Relaxed structures: MgTi2O5

Hydrostatic pressure was applied to MgTi2O5. The atoms and the lattice relaxed at each pressure.

MgTi2O5 (Cmcm), at 3 GPa, relaxed in PBEsol (ABINIT):
{"group": "Cmcm", "cell": {"a": 3.707, "b": 9.652, "c": 9.915}, "sites": [["Mg", "4c", 0, 0.1975, 0.75], ["O", "4c", 0, 0.2162, 0.25], ["O", "8f", 0, 0.0467, 0.6137], ["O", "8f", 0, 0.3141, 0.5616], ["Ti", "8f", 0, 0.133, 0.0664]]}

MgTi2O5 (Cmcm), at 6 GPa, relaxed in PBEsol (ABINIT):
{"group": "Cmcm", "cell": {"a": 3.695, "b": 9.599, "c": 9.845}, "sites": [["Mg", "4c", 0, 0.1981, 0.75], ["O", "4c", 0, 0.2172, 0.25], ["O", "8f", 0, 0.0469, 0.6144], ["O", "8f", 0, 0.3146, 0.5616], ["Ti", "8f", 0, 0.1331, 0.0663]]}

MgTi2O5 (Cmcm), at 9 GPa, relaxed in PBEsol (ABINIT):
{"group": "Cmcm", "cell": {"a": 3.684, "b": 9.549, "c": 9.778}, "sites": [["Mg", "4c", 0, 0.1988, 0.75], ["O", "4c", 0, 0.2182, 0.25], ["O", "8f", 0, 0.0471, 0.615], ["O", "8f", 0, 0.3151, 0.5615], ["Ti", "8f", 0, 0.1332, 0.0662]]}
